Relaxed structures: BiSb3Se4Te2

Sheets with different numbers of (001) layers were taken from layered BiSb3Se4Te2, stacked as in the bulk. Indices refer to the conventional cell of the ordered crystal (P1). On the hexagonal axes of the simpler crystal in which Sb and Bi aren't told apart, (001) is of the type {0001}. Each sheet stands free in vacuum, and its atoms and in-plane lattice relaxed.

BiSb3Se4Te2 (Pm), relaxed in r2SCAN+D3(BJ) (VASP):
{"group": "Pm", "cell": {"a": 7.199, "b": 4.134, "c": 10.18, "beta": 103.51}, "sites": [["Bi", "1a", 0.3957, 0, 0.2], ["Sb", "1a", 0.5907, 0, 0.775], ["Sb", "1b", 0.1088, 0.5, 0.8037], ["Sb", "1b", 0.912, 0.5, 0.221], ["Se", "1a", 0.2173, 0, 0.6443], ["Se", "1a", 0.7969, 0, 0.3645], ["Se", "1b", 0.2742, 0.5, 0.3639], ["Se", "1b", 0.7087, 0.5, 0.6348], ["Te", "1a", 0.9945, 0, 0.999], ["Te", "1b", 0.501, 0.5, 0.9938]]}

A sheet of BiSb3Se4Te2 (Pm), 1 layer, relaxed in r2SCAN+D3(BJ) (VASP):
10
Lattice="7.1738 0.0026 0 -0.0015 4.1153 0 0 0 20.2044" pbc="T T F"
Se 4.857 0.002 6.478
Se 1.107 2.058 6.491
Sb 6.019 2.06 7.895
Bi 2.363 0.001 8.135
Te 7.136 0.003 10.122
Te 3.612 2.059 10.174
Sb 1.239 2.058 12.064
Sb 4.765 0.002 12.363
Se 2.402 0.001 13.662
Se 5.955 2.06 13.741

A sheet of BiSb3Se4Te2 (Pm), 2 layers, relaxed in r2SCAN+D3(BJ) (VASP):
20
Lattice="7.185 0.002 0 -0.0018 4.1233 0 0 0 29.8498" pbc="T T F"
Se 1.1 2.053 6.346
Se 4.857 4.116 6.338
Sb 6.022 2.054 7.752
Bi 2.358 4.115 7.983
Te 3.611 2.055 10.023
Te 7.141 4.117 9.97
Sb 1.241 2.054 11.904
Sb 4.769 4.117 12.203
Se 2.4 4.116 13.495
Se 5.957 2.056 13.592
Se 3.484 2.061 16.297
Se 0.048 4.121 16.287
Sb 1.22 2.061 17.714
Bi 4.744 4.123 17.93
Te 2.336 4.122 19.918
Te 5.991 2.062 19.968
Sb 3.619 2.062 21.864
Sb 7.152 4.124 22.146
Se 4.779 4.123 23.449
Se 1.154 2.061 23.525
